Relaxed structures: Eu2Zn7Al

A uniaxial stress strained Eu2Zn7Al along [110]. Positive strain is tensile. The atoms and the rest of the lattice relaxed, so that the only stress is the imposed one.

Eu2Zn7Al (P-4m2), spin-polarized, relaxed in r2SCAN:
{"group": "P-4m2", "cell": {"a": 4.248, "c": 10.62}, "sites": [["Al", "1d", 0, 0, 0.5], ["Eu", "2g", 0, 0.5, 0.2473], ["Zn", "1a", 0, 0, 0], ["Zn", "1b", 0.5, 0.5, 0], ["Zn", "1c", 0.5, 0.5, 0.5], ["Zn", "2g", 0, 0.5, 0.6355], ["Zn", "2g", 0, 0.5, 0.8702]]}

Eu2Zn7Al (P-4m2), spin-polarized, relaxed in HSE06:
{"group": "P-4m2", "cell": {"a": 4.345, "c": 10.846}, "sites": [["Al", "1d", 0, 0, 0.5], ["Eu", "2g", 0, 0.5, 0.249], ["Zn", "1a", 0, 0, 0], ["Zn", "1b", 0.5, 0.5, 0], ["Zn", "1c", 0.5, 0.5, 0.5], ["Zn", "2g", 0, 0.5, 0.634], ["Zn", "2g", 0, 0.5, 0.8701]]}

Eu2Zn7Al (P-4m2), -1% uniaxial strain along [110], spin-polarized, relaxed in PBEsol:
{"group": "C222", "cell": {"a": 5.847, "b": 5.91, "c": 10.69}, "sites": [["Al", "2d", 0, 0, 0.5], ["Eu", "4k", 0.25, 0.25, 0.2473], ["Zn", "2a", 0, 0, 0], ["Zn", "2b", 0, 0.5, 0], ["Zn", "2c", 0, 0.5, 0.5], ["Zn", "4k", 0.25, 0.25, 0.6376], ["Zn", "4k", 0.25, 0.25, 0.8675]]}

Eu2Zn7Al (P-4m2), -1% uniaxial strain along [110], spin-polarized, relaxed in r2SCAN:
{"group": "C222", "cell": {"a": 5.947, "b": 6.013, "c": 10.68}, "sites": [["Al", "2d", 0, 0, 0.5], ["Eu", "4k", 0.25, 0.25, 0.2474], ["Zn", "2a", 0, 0, 0], ["Zn", "2b", 0, 0.5, 0], ["Zn", "2c", 0, 0.5, 0.5], ["Zn", "4k", 0.25, 0.25, 0.6359], ["Zn", "4k", 0.25, 0.25, 0.8696]]}

Eu2Zn7Al (P-4m2), -1% uniaxial strain along [110], spin-polarized, relaxed in HSE06:
{"group": "C222", "cell": {"a": 6.084, "b": 6.153, "c": 10.905}, "sites": [["Al", "2d", 0, 0, 0.5], ["Eu", "4k", 0.25, 0.25, 0.2494], ["Zn", "2a", 0, 0, 0], ["Zn", "2b", 0, 0.5, 0], ["Zn", "2c", 0, 0.5, 0.5], ["Zn", "4k", 0.25, 0.25, 0.6341], ["Zn", "4k", 0.25, 0.25, 0.869]]}

Eu2Zn7Al (P-4m2), +1% uniaxial strain along [110], spin-polarized, relaxed in PBEsol:
{"group": "C222", "cell": {"a": 5.904, "b": 5.965, "c": 10.564}, "sites": [["Al", "2d", 0, 0, 0.5], ["Eu", "4k", 0.25, 0.25, 0.753], ["Zn", "2a", 0, 0, 0], ["Zn", "2b", 0, 0.5, 0], ["Zn", "2c", 0, 0.5, 0.5], ["Zn", "4k", 0.25, 0.25, 0.1312], ["Zn", "4k", 0.25, 0.25, 0.3631]]}

Eu2Zn7Al (P-4m2), +1% uniaxial strain along [110], spin-polarized, relaxed in r2SCAN:
{"group": "C222", "cell": {"a": 6.001, "b": 6.068, "c": 10.559}, "sites": [["Al", "2d", 0, 0, 0.5], ["Eu", "4k", 0.25, 0.25, 0.7526], ["Zn", "2a", 0, 0, 0], ["Zn", "2b", 0, 0.5, 0], ["Zn", "2c", 0, 0.5, 0.5], ["Zn", "4k", 0.25, 0.25, 0.1293], ["Zn", "4k", 0.25, 0.25, 0.3649]]}

Eu2Zn7Al (P-4m2), +1% uniaxial strain along [110], spin-polarized, relaxed in HSE06:
{"group": "C222", "cell": {"a": 6.132, "b": 6.206, "c": 10.797}, "sites": [["Al", "2d", 0, 0, 0.5], ["Eu", "4k", 0.25, 0.25, 0.751], ["Zn", "2a", 0, 0, 0], ["Zn", "2b", 0, 0.5, 0], ["Zn", "2c", 0, 0.5, 0.5], ["Zn", "4k", 0.25, 0.25, 0.1294], ["Zn", "4k", 0.25, 0.25, 0.3662]]}

Eu2Zn7Al (P-4m2), +2% uniaxial strain along [110], spin-polarized, relaxed in PBEsol:
{"group": "C222", "cell": {"a": 5.903, "b": 6.024, "c": 10.498}, "sites": [["Al", "2d", 0, 0, 0.5], ["Eu", "4k", 0.25, 0.25, 0.753], ["Zn", "2a", 0, 0, 0], ["Zn", "2b", 0, 0.5, 0], ["Zn", "2c", 0, 0.5, 0.5], ["Zn", "4k", 0.25, 0.25, 0.1305], ["Zn", "4k", 0.25, 0.25, 0.3635]]}

Eu2Zn7Al (P-4m2), +2% uniaxial strain along [110], spin-polarized, relaxed in r2SCAN:
{"group": "C222", "cell": {"a": 5.994, "b": 6.128, "c": 10.505}, "sites": [["Al", "2d", 0, 0, 0.5], ["Eu", "4k", 0.25, 0.25, 0.7527], ["Zn", "2a", 0, 0, 0], ["Zn", "2b", 0, 0.5, 0], ["Zn", "2c", 0, 0.5, 0.5], ["Zn", "4k", 0.25, 0.25, 0.1287], ["Zn", "4k", 0.25, 0.25, 0.3653]]}

Eu2Zn7Al (P-4m2), +2% uniaxial strain along [110], spin-polarized, relaxed in HSE06:
{"group": "C222", "cell": {"a": 6.121, "b": 6.268, "c": 10.746}, "sites": [["Al", "2d", 0, 0, 0.5], ["Eu", "4k", 0.25, 0.25, 0.7509], ["Zn", "2a", 0, 0, 0], ["Zn", "2b", 0, 0.5, 0], ["Zn", "2c", 0, 0.5, 0.5], ["Zn", "4k", 0.25, 0.25, 0.1288], ["Zn", "4k", 0.25, 0.25, 0.3665]]}

Eu2Zn7Al (P-4m2), +2% uniaxial strain along [110], other dimensions held, spin-polarized, relaxed in PBEsol:
{"group": "C222", "cell": {"a": 5.906, "b": 6.024, "c": 10.626}, "sites": [["Al", "2d", 0, 0, 0.5], ["Eu", "4k", 0.25, 0.25, 0.753], ["Zn", "2a", 0, 0, 0], ["Zn", "2b", 0, 0.5, 0], ["Zn", "2c", 0, 0.5, 0.5], ["Zn", "4k", 0.25, 0.25, 0.131], ["Zn", "4k", 0.25, 0.25, 0.3632]]}

Eu2Zn7Al (P-4m2), +2% uniaxial strain along [110], other dimensions held, spin-polarized, relaxed in r2SCAN:
{"group": "C222", "cell": {"a": 6.007, "b": 6.128, "c": 10.617}, "sites": [["Al", "2d", 0, 0, 0.5], ["Eu", "4k", 0.25, 0.25, 0.7527], ["Zn", "2a", 0, 0, 0], ["Zn", "2b", 0, 0.5, 0], ["Zn", "2c", 0, 0.5, 0.5], ["Zn", "4k", 0.25, 0.25, 0.1291], ["Zn", "4k", 0.25, 0.25, 0.3651]]}

Eu2Zn7Al (P-4m2), +2% uniaxial strain along [110], other dimensions held, spin-polarized, relaxed in HSE06:
{"group": "C222", "cell": {"a": 6.145, "b": 6.268, "c": 10.846}, "sites": [["Al", "2d", 0, 0, 0.5], ["Eu", "4k", 0.25, 0.25, 0.7508], ["Zn", "2a", 0, 0, 0], ["Zn", "2b", 0, 0.5, 0], ["Zn", "2c", 0, 0.5, 0.5], ["Zn", "4k", 0.25, 0.25, 0.1291], ["Zn", "4k", 0.25, 0.25, 0.3665]]}
